Relaxed structures: MgScZr

In MgScZr, every Zr atom was replaced by Ti or Hf. Each began in the structure of MgScZr, and the atoms and the lattice relaxed within its symmetry.

MgScZr (P4/nmm), relaxed in optB88-vdW (VASP):
{"group": "P4/nmm", "origin": 2, "cell": {"a": 3.21, "c": 13.37}, "sites": [["Mg", "2c", 0.25, 0.25, 0.4196], ["Sc", "2c", 0.25, 0.25, 0.752], ["Zr", "2c", 0.25, 0.25, 0.0849]]}

MgScZr (P4/nmm), relaxed in r2SCAN+rVV10 (our DFT code):
{"group": "P4/nmm", "origin": 2, "cell": {"a": 3.229, "c": 13.35}, "sites": [["Mg", "2c", 0.25, 0.25, 0.4214], ["Sc", "2c", 0.25, 0.25, 0.7506], ["Zr", "2c", 0.25, 0.25, 0.0853]]}

MgScZr (P4/nmm), relaxed in r2SCAN-L (VASP):
{"group": "P4/nmm", "origin": 2, "cell": {"a": 3.23, "c": 13.274}, "sites": [["Mg", "2c", 0.25, 0.25, 0.4222], ["Sc", "2c", 0.25, 0.25, 0.7483], ["Zr", "2c", 0.25, 0.25, 0.0862]]}

MgScZr (P4/nmm), relaxed in HISS (our DFT code):
{"group": "P4/nmm", "origin": 2, "cell": {"a": 3.261, "c": 13.418}, "sites": [["Mg", "2c", 0.25, 0.25, 0.421], ["Sc", "2c", 0.25, 0.25, 0.7521], ["Zr", "2c", 0.25, 0.25, 0.0875]]}

MgScZr (P4/nmm), relaxed in HSE06 (our DFT code):
{"group": "P4/nmm", "origin": 2, "cell": {"a": 3.245, "c": 13.418}, "sites": [["Mg", "2c", 0.25, 0.25, 0.4205], ["Sc", "2c", 0.25, 0.25, 0.7526], ["Zr", "2c", 0.25, 0.25, 0.0863]]}

MgScTi (P4/nmm), relaxed in PBEsol (our DFT code):
{"group": "P4/nmm", "origin": 2, "cell": {"a": 3.091, "c": 12.857}, "sites": [["Mg", "2c", 0.25, 0.25, 0.4126], ["Sc", "2c", 0.25, 0.25, 0.7706], ["Ti", "2c", 0.25, 0.25, 0.0711]]}

MgScTi (P4/nmm), relaxed in optB88-vdW (VASP):
{"group": "P4/nmm", "origin": 2, "cell": {"a": 3.105, "c": 12.902}, "sites": [["Mg", "2c", 0.25, 0.25, 0.4133], ["Sc", "2c", 0.25, 0.25, 0.7697], ["Ti", "2c", 0.25, 0.25, 0.0717]]}

MgScTi (P4/nmm), relaxed in r2SCAN+rVV10 (our DFT code):
{"group": "P4/nmm", "origin": 2, "cell": {"a": 3.129, "c": 12.854}, "sites": [["Mg", "2c", 0.25, 0.25, 0.4149], ["Sc", "2c", 0.25, 0.25, 0.7682], ["Ti", "2c", 0.25, 0.25, 0.0717]]}

MgScTi (P4/nmm), relaxed in r2SCAN-L (VASP):
{"group": "P4/nmm", "origin": 2, "cell": {"a": 3.111, "c": 12.878}, "sites": [["Mg", "2c", 0.25, 0.25, 0.4152], ["Sc", "2c", 0.25, 0.25, 0.7658], ["Ti", "2c", 0.25, 0.25, 0.073]]}

MgScTi (P4/nmm), relaxed in HISS (our DFT code):
{"group": "P4/nmm", "origin": 2, "cell": {"a": 3.131, "c": 13.031}, "sites": [["Mg", "2c", 0.25, 0.25, 0.415], ["Sc", "2c", 0.25, 0.25, 0.7687], ["Ti", "2c", 0.25, 0.25, 0.0749]]}

MgScTi (P4/nmm), relaxed in HSE06 (our DFT code):
{"group": "P4/nmm", "origin": 2, "cell": {"a": 3.131, "c": 12.969}, "sites": [["Mg", "2c", 0.25, 0.25, 0.4146], ["Sc", "2c", 0.25, 0.25, 0.7693], ["Ti", "2c", 0.25, 0.25, 0.0743]]}

MgScHf (P4/nmm), relaxed in optB88-vdW (VASP):
{"group": "P4/nmm", "origin": 2, "cell": {"a": 3.187, "c": 13.322}, "sites": [["Hf", "2c", 0.25, 0.25, 0.0831], ["Mg", "2c", 0.25, 0.25, 0.4187], ["Sc", "2c", 0.25, 0.25, 0.7548]]}

MgScHf (P4/nmm), relaxed in r2SCAN+rVV10 (our DFT code):
{"group": "P4/nmm", "origin": 2, "cell": {"a": 3.198, "c": 13.329}, "sites": [["Hf", "2c", 0.25, 0.25, 0.0831], ["Mg", "2c", 0.25, 0.25, 0.4202], ["Sc", "2c", 0.25, 0.25, 0.7534]]}

MgScHf (P4/nmm), relaxed in r2SCAN-L (VASP):
{"group": "P4/nmm", "origin": 2, "cell": {"a": 3.2, "c": 13.249}, "sites": [["Hf", "2c", 0.25, 0.25, 0.0841], ["Mg", "2c", 0.25, 0.25, 0.4215], ["Sc", "2c", 0.25, 0.25, 0.751]]}

MgScHf (P4/nmm), relaxed in HISS (our DFT code):
{"group": "P4/nmm", "origin": 2, "cell": {"a": 3.232, "c": 13.454}, "sites": [["Hf", "2c", 0.25, 0.25, 0.0861], ["Mg", "2c", 0.25, 0.25, 0.4202], ["Sc", "2c", 0.25, 0.25, 0.754]]}

MgScHf (P4/nmm), relaxed in HSE06 (our DFT code):
{"group": "P4/nmm", "origin": 2, "cell": {"a": 3.225, "c": 13.428}, "sites": [["Hf", "2c", 0.25, 0.25, 0.0856], ["Mg", "2c", 0.25, 0.25, 0.42], ["Sc", "2c", 0.25, 0.25, 0.7539]]}

MgScTi (P4/nmm), held on the lattice of MgScZr, relaxed in r2SCAN (our DFT code):
{"group": "P4/nmm", "origin": 2, "cell": {"a": 3.239, "c": 13.376}, "sites": [["Mg", "2c", 0.25, 0.25, 0.4108], ["Sc", "2c", 0.25, 0.25, 0.7758], ["Ti", "2c", 0.25, 0.25, 0.0689]]}

MgScTi (P4/nmm), held on the lattice of MgScZr, relaxed in PBEsol (our DFT code):
{"group": "P4/nmm", "origin": 2, "cell": {"a": 3.189, "c": 13.323}, "sites": [["Mg", "2c", 0.25, 0.25, 0.408], ["Sc", "2c", 0.25, 0.25, 0.7783], ["Ti", "2c", 0.25, 0.25, 0.0681]]}

MgScTi (P4/nmm), held on the lattice of MgScZr, relaxed in optB88-vdW (VASP):
{"group": "P4/nmm", "origin": 2, "cell": {"a": 3.21, "c": 13.37}, "sites": [["Mg", "2c", 0.25, 0.25, 0.4082], ["Sc", "2c", 0.25, 0.25, 0.7779], ["Ti", "2c", 0.25, 0.25, 0.0685]]}

MgScTi (P4/nmm), held on the lattice of MgScZr, relaxed in r2SCAN+rVV10 (our DFT code):
{"group": "P4/nmm", "origin": 2, "cell": {"a": 3.229, "c": 13.35}, "sites": [["Mg", "2c", 0.25, 0.25, 0.4107], ["Sc", "2c", 0.25, 0.25, 0.7756], ["Ti", "2c", 0.25, 0.25, 0.0689]]}

MgScTi (P4/nmm), held on the lattice of MgScZr, relaxed in r2SCAN-L (VASP):
{"group": "P4/nmm", "origin": 2, "cell": {"a": 3.23, "c": 13.276}, "sites": [["Mg", "2c", 0.25, 0.25, 0.4131], ["Sc", "2c", 0.25, 0.25, 0.7724], ["Ti", "2c", 0.25, 0.25, 0.0705]]}

MgScTi (P4/nmm), held on the lattice of MgScZr, relaxed in HISS (our DFT code):
{"group": "P4/nmm", "origin": 2, "cell": {"a": 3.261, "c": 13.422}, "sites": [["Mg", "2c", 0.25, 0.25, 0.4104], ["Sc", "2c", 0.25, 0.25, 0.7782], ["Ti", "2c", 0.25, 0.25, 0.0701]]}

MgScTi (P4/nmm), held on the lattice of MgScZr, relaxed in HSE06 (our DFT code):
{"group": "P4/nmm", "origin": 2, "cell": {"a": 3.246, "c": 13.419}, "sites": [["Mg", "2c", 0.25, 0.25, 0.4109], ["Sc", "2c", 0.25, 0.25, 0.7768], ["Ti", "2c", 0.25, 0.25, 0.0719]]}
